Relaxed structures: RuAsP

Biaxial strain was applied to RuAsP in the (001) plane. Positive strain is tensile. Indices refer to the conventional cell of the ordered crystal (Pmn21). The atoms and the rest of the lattice relaxed, so that the only stress is the imposed one.

RuAsP (Pmn21), relaxed in r2SCAN (VASP):
{"group": "Pmn2_1", "cell": {"a": 2.947, "b": 5.282, "c": 6.047}, "sites": [["As", "2a", 0, 0.4117, 0.3772], ["P", "2a", 0, 0.0771, 0.637], ["Ru", "2a", 0, 0.2331, 0.0003]]}

RuAsP (Pmn21), relaxed in PBEsol (Quantum ESPRESSO):
{"group": "Pmn2_1", "cell": {"a": 2.913, "b": 5.275, "c": 6.015}, "sites": [["As", "2a", 0, 0.4113, 0.3757], ["P", "2a", 0, 0.077, 0.639], ["Ru", "2a", 0, 0.2333, 0.9998]]}

RuAsP (Pmn21), relaxed in BEEF-vdW (VASP):
{"group": "Pmn2_1", "cell": {"a": 2.96, "b": 5.336, "c": 6.102}, "sites": [["As", "2a", 0, 0.4106, 0.3767], ["P", "2a", 0, 0.0773, 0.6379], ["Ru", "2a", 0, 0.2316, 0.9998]]}

RuAsP (Pmn21), +1% biaxial strain in the (001) plane, relaxed in r2SCAN (VASP):
{"group": "Pmn2_1", "cell": {"a": 2.977, "b": 5.336, "c": 6.027}, "sites": [["As", "2a", 0, 0.4128, 0.3778], ["P", "2a", 0, 0.0757, 0.6364], ["Ru", "2a", 0, 0.2329, 0.0003]]}

RuAsP (Pmn21), +1% biaxial strain in the (001) plane, relaxed in PBEsol (Quantum ESPRESSO):
{"group": "Pmn2_1", "cell": {"a": 2.942, "b": 5.327, "c": 5.993}, "sites": [["As", "2a", 0, 0.4126, 0.3764], ["P", "2a", 0, 0.0754, 0.6382], ["Ru", "2a", 0, 0.2331, 0.9998]]}

RuAsP (Pmn21), +1% biaxial strain in the (001) plane, relaxed in BEEF-vdW (VASP):
{"group": "Pmn2_1", "cell": {"a": 2.99, "b": 5.39, "c": 6.082}, "sites": [["As", "2a", 0, 0.4117, 0.3774], ["P", "2a", 0, 0.0758, 0.6372], ["Ru", "2a", 0, 0.2313, 0.9999]]}

RuAsP (Pmn21), +2% biaxial strain in the (001) plane, relaxed in r2SCAN (VASP):
{"group": "Pmn2_1", "cell": {"a": 3.006, "b": 5.388, "c": 6.008}, "sites": [["As", "2a", 0, 0.4138, 0.3784], ["P", "2a", 0, 0.0742, 0.6358], ["Ru", "2a", 0, 0.2326, 0.0003]]}

RuAsP (Pmn21), +2% biaxial strain in the (001) plane, relaxed in PBEsol (Quantum ESPRESSO):
{"group": "Pmn2_1", "cell": {"a": 2.971, "b": 5.38, "c": 5.973}, "sites": [["As", "2a", 0, 0.4137, 0.3771], ["P", "2a", 0, 0.0738, 0.6375], ["Ru", "2a", 0, 0.2329, 0.9999]]}

RuAsP (Pmn21), +2% biaxial strain in the (001) plane, relaxed in BEEF-vdW (VASP):
{"group": "Pmn2_1", "cell": {"a": 3.019, "b": 5.443, "c": 6.063}, "sites": [["As", "2a", 0, 0.4127, 0.3781], ["P", "2a", 0, 0.0743, 0.6365], ["Ru", "2a", 0, 0.231, 0.9999]]}

RuAsP (Pmn21), +3% biaxial strain in the (001) plane, relaxed in r2SCAN (VASP):
{"group": "Pmn2_1", "cell": {"a": 3.036, "b": 5.441, "c": 5.99}, "sites": [["As", "2a", 0, 0.4147, 0.3789], ["P", "2a", 0, 0.0729, 0.6352], ["Ru", "2a", 0, 0.2322, 0.0004]]}

RuAsP (Pmn21), +3% biaxial strain in the (001) plane, relaxed in PBEsol (Quantum ESPRESSO):
{"group": "Pmn2_1", "cell": {"a": 3.0, "b": 5.433, "c": 5.953}, "sites": [["As", "2a", 0, 0.4147, 0.3777], ["P", "2a", 0, 0.0723, 0.6369], ["Ru", "2a", 0, 0.2326, 0.9999]]}

RuAsP (Pmn21), +3% biaxial strain in the (001) plane, relaxed in BEEF-vdW (VASP):
{"group": "Pmn2_1", "cell": {"a": 3.049, "b": 5.496, "c": 6.045}, "sites": [["As", "2a", 0, 0.4135, 0.3787], ["P", "2a", 0, 0.0729, 0.6359], ["Ru", "2a", 0, 0.2306, 0.9999]]}

RuAsP (Pmn21), +3% biaxial strain in the (001) plane, other dimensions held, relaxed in r2SCAN (VASP):
{"group": "Pmn2_1", "cell": {"a": 3.036, "b": 5.441, "c": 6.047}, "sites": [["As", "2a", 0, 0.4144, 0.3785], ["P", "2a", 0, 0.0731, 0.6356], ["Ru", "2a", 0, 0.2321, 0.0004]]}

RuAsP (Pmn21), +3% biaxial strain in the (001) plane, other dimensions held, relaxed in PBEsol (Quantum ESPRESSO):
{"group": "Pmn2_1", "cell": {"a": 3.0, "b": 5.433, "c": 6.015}, "sites": [["As", "2a", 0, 0.4144, 0.3771], ["P", "2a", 0, 0.0726, 0.6375], ["Ru", "2a", 0, 0.2323, 0.9999]]}

RuAsP (Pmn21), +3% biaxial strain in the (001) plane, other dimensions held, relaxed in BEEF-vdW (VASP):
{"group": "Pmn2_1", "cell": {"a": 3.049, "b": 5.496, "c": 6.102}, "sites": [["As", "2a", 0, 0.4131, 0.3783], ["P", "2a", 0, 0.0732, 0.6363], ["Ru", "2a", 0, 0.2304, 0.9999]]}
